Crystal record: Mo3Pt5 (P4/mmm)

This crystal was derived from V3Pt5 (P4/mmm) by replacing V by Mo.

Structure relaxed by r2SCAN in our DFT code. Relaxed separately: the hybrid HSE06 (our DFT code), PBEsol (our DFT code) and the machine-learned potential PET-OMat-S.

Computing times, on virtual CPUs of a shared AMD EPYC server
Method | k-points | One run
r2SCAN (our DFT code) | 14×14×3 | 81 s on 1 CPU
r2SCAN (VASP) | 14×14×3 | not given
PBEsol (our DFT code) | 14×14×3 | 40 s on 1 CPU
r2SCAN+rVV10 (our DFT code) | 14×14×3 | 42 s on 1 CPU
HSE06 (our DFT code) | 11×11×3 | 33 s on 8 CPUs
PET-OMat-S | n/a | under 1 s on 1 CPU
PBEsol+DMFT (w2dynamics) | 12×12×2 | not given
One run is the wall time to compute the 8-atom cell from scratch, at fixed geometry with those k-points, plus any analysis of its bands, orbitals and charges, which differs between methods. DMFT's k-points and times are for primitive cells, which can have fewer atoms, and one run covers its bands and all the iterations of its loop.

HSE06 tends to make a metal's bands too wide and its moments too large, so a GGA is often nearer to measurement. The density of states is a broadened average over interpolated bands, and can be 20% or more from the value at the Fermi level itself.

data_Mo3Pt5
_symmetry_space_group_name_H-M 'P4/mmm'
_symmetry_Int_Tables_number 123
_cell_length_a 2.745
_cell_length_b 2.745
_cell_length_c 16.133
_cell_angle_alpha 90
_cell_angle_beta 90
_cell_angle_gamma 90
loop_
_atom_site_label
_atom_site_fract_x
_atom_site_fract_y
_atom_site_fract_z
Mo1 0 0 0
Mo2 0.5 0.5 0.3724
Pt1 0 0 0.5
Pt2 0 0 0.2545
Pt3 0.5 0.5 0.1195

At 0 K, PBEsol finds no imaginary vibration at the zone centre.

Property | Method and value
Formation energy (eV/atom) | r2SCAN gives −0.333, HSE06 gives −0.342, PBEsol gives −0.345, PET-OMat-S gives −0.326
Volume per atom (Å³) | r2SCAN gives 15.20, HSE06 gives 14.98, PBEsol gives 14.94, PET-OMat-S gives 15.44
Bulk modulus (GPa) | r2SCAN gives 277, PBEsol gives 290, PET-OMat-S gives 242
Density of states at E_F (states/eV per atom) | r2SCAN gives 0.70, HSE06 gives 0.50, PBEsol gives 0.72
Shear modulus (GPa) | r2SCAN gives 127, PBEsol gives 138, PET-OMat-S gives 104
Debye temperature from elasticity (K) | r2SCAN gives 364, PBEsol gives 379, PET-OMat-S gives 331

It has no band gap in r2SCAN, and the states at the Fermi level are mainly Mo d and Pt d. It has none in HSE06 either. Dynamical mean-field theory (PBEsol+DMFT in w2dynamics; U = 3.2 eV and J = 0.53 eV on Mo d) describes the paramagnet at 600 K. Such results depend on U and J. The paramagnet is a Fermi liquid. It has a mass enhancement of 1.1 and no large unscreened d moment.